Relaxed structures: In3AlN4

A uniaxial stress strained In3AlN4 along [100]. Positive strain is tensile. Indices refer to the conventional cell of the ordered crystal (Pm). The atoms and the rest of the lattice relaxed, so that the only stress is the imposed one.

In3AlN4 (Pm), -2% uniaxial strain along [100], relaxed in r2SCAN (VASP):
{"group": "Pm", "cell": {"a": 5.446, "b": 3.436, "c": 6.007, "beta": 90.23}, "sites": [["Al", "1b", 0.0012, 0.5, 0.3353], ["In", "1a", 0.4987, 0, 0.175], ["In", "1a", 0.9956, 0, 0.8354], ["In", "1b", 0.4977, 0.5, 0.6565], ["N", "1a", 0.3898, 0, 0.8364], ["N", "1a", 0.8996, 0, 0.1954], ["N", "1b", 0.3445, 0.5, 0.33], ["N", "1b", 0.8929, 0.5, 0.636]]}

In3AlN4 (Pm), -2% uniaxial strain along [100], relaxed in PBEsol (VASP):
{"group": "Pm", "cell": {"a": 5.439, "b": 3.432, "c": 5.989, "beta": 90.24}, "sites": [["Al", "1b", 0.0007, 0.5, 0.3347], ["In", "1a", 0.4994, 0, 0.1748], ["In", "1a", 0.9955, 0, 0.8356], ["In", "1b", 0.4978, 0.5, 0.6569], ["N", "1a", 0.3891, 0, 0.8363], ["N", "1a", 0.8994, 0, 0.1948], ["N", "1b", 0.3456, 0.5, 0.3298], ["N", "1b", 0.8925, 0.5, 0.6372]]}

In3AlN4 (Pm), -1% uniaxial strain along [100], relaxed in r2SCAN (VASP):
{"group": "Pm", "cell": {"a": 5.501, "b": 3.427, "c": 5.989, "beta": 90.24}, "sites": [["Al", "1b", 0.0017, 0.5, 0.3353], ["In", "1a", 0.4999, 0, 0.1751], ["In", "1a", 0.9977, 0, 0.8353], ["In", "1b", 0.4996, 0.5, 0.6565], ["N", "1a", 0.3883, 0, 0.8363], ["N", "1a", 0.8983, 0, 0.1952], ["N", "1b", 0.3429, 0.5, 0.3302], ["N", "1b", 0.8915, 0.5, 0.6361]]}

In3AlN4 (Pm), -1% uniaxial strain along [100], relaxed in PBEsol (VASP):
{"group": "Pm", "cell": {"a": 5.494, "b": 3.422, "c": 5.972, "beta": 90.25}, "sites": [["Al", "1b", 0.0013, 0.5, 0.3347], ["In", "1a", 0.5007, 0, 0.175], ["In", "1a", 0.9977, 0, 0.8354], ["In", "1b", 0.4997, 0.5, 0.657], ["N", "1a", 0.3877, 0, 0.8363], ["N", "1a", 0.898, 0, 0.1945], ["N", "1b", 0.344, 0.5, 0.33], ["N", "1b", 0.891, 0.5, 0.6372]]}

In3AlN4 (Pm), +1% uniaxial strain along [100], relaxed in r2SCAN (VASP):
{"group": "Pm", "cell": {"a": 5.613, "b": 3.41, "c": 5.957, "beta": 90.24}, "sites": [["Al", "1b", 0.0026, 0.5, 0.3352], ["In", "1a", 0.0016, 0, 0.835], ["In", "1a", 0.5019, 0, 0.1753], ["In", "1b", 0.503, 0.5, 0.6567], ["N", "1a", 0.3858, 0, 0.8361], ["N", "1a", 0.8961, 0, 0.1947], ["N", "1b", 0.3399, 0.5, 0.3307], ["N", "1b", 0.889, 0.5, 0.6363]]}

In3AlN4 (Pm), +1% uniaxial strain along [100], relaxed in PBEsol (VASP):
{"group": "Pm", "cell": {"a": 5.605, "b": 3.405, "c": 5.94, "beta": 90.25}, "sites": [["Al", "1b", 0.0023, 0.5, 0.3346], ["In", "1a", 0.0016, 0, 0.8351], ["In", "1a", 0.5027, 0, 0.1752], ["In", "1b", 0.5032, 0.5, 0.6571], ["N", "1a", 0.3851, 0, 0.8361], ["N", "1a", 0.8956, 0, 0.1941], ["N", "1b", 0.3411, 0.5, 0.3305], ["N", "1b", 0.8884, 0.5, 0.6373]]}

In3AlN4 (Pm), +2% uniaxial strain along [100], relaxed in r2SCAN (VASP):
{"group": "Pm", "cell": {"a": 5.668, "b": 3.402, "c": 5.942, "beta": 90.23}, "sites": [["Al", "1b", 0.0029, 0.5, 0.3352], ["In", "1a", 0.0034, 0, 0.8348], ["In", "1a", 0.5027, 0, 0.1753], ["In", "1b", 0.5046, 0.5, 0.6567], ["N", "1a", 0.3847, 0, 0.836], ["N", "1a", 0.8951, 0, 0.1945], ["N", "1b", 0.3386, 0.5, 0.331], ["N", "1b", 0.8879, 0.5, 0.6364]]}

In3AlN4 (Pm), +2% uniaxial strain along [100], relaxed in PBEsol (VASP):
{"group": "Pm", "cell": {"a": 5.661, "b": 3.397, "c": 5.924, "beta": 90.25}, "sites": [["Al", "1b", 0.0027, 0.5, 0.3346], ["In", "1a", 0.0034, 0, 0.8349], ["In", "1a", 0.5035, 0, 0.1753], ["In", "1b", 0.5047, 0.5, 0.6571], ["N", "1a", 0.384, 0, 0.836], ["N", "1a", 0.8946, 0, 0.1938], ["N", "1b", 0.3397, 0.5, 0.3307], ["N", "1b", 0.8873, 0.5, 0.6375]]}

In3AlN4 (Pm), +2% uniaxial strain along [100], other dimensions held, relaxed in r2SCAN (VASP):
{"group": "Pm", "cell": {"a": 5.668, "b": 3.417, "c": 5.975, "beta": 90.26}, "sites": [["Al", "1b", 0.0029, 0.5, 0.3354], ["In", "1a", 0.0028, 0, 0.8347], ["In", "1a", 0.502, 0, 0.1752], ["In", "1b", 0.5039, 0.5, 0.6569], ["N", "1a", 0.3851, 0, 0.836], ["N", "1a", 0.8955, 0, 0.1944], ["N", "1b", 0.3393, 0.5, 0.3312], ["N", "1b", 0.8884, 0.5, 0.6363]]}

In3AlN4 (Pm), +2% uniaxial strain along [100], other dimensions held, relaxed in PBEsol (VASP):
{"group": "Pm", "cell": {"a": 5.661, "b": 3.414, "c": 5.955, "beta": 90.25}, "sites": [["Al", "1b", 0.0027, 0.5, 0.3348], ["In", "1a", 0.0028, 0, 0.8348], ["In", "1a", 0.5028, 0, 0.1751], ["In", "1b", 0.504, 0.5, 0.6573], ["N", "1a", 0.3845, 0, 0.8359], ["N", "1a", 0.895, 0, 0.1938], ["N", "1b", 0.3405, 0.5, 0.3309], ["N", "1b", 0.8878, 0.5, 0.6374]]}
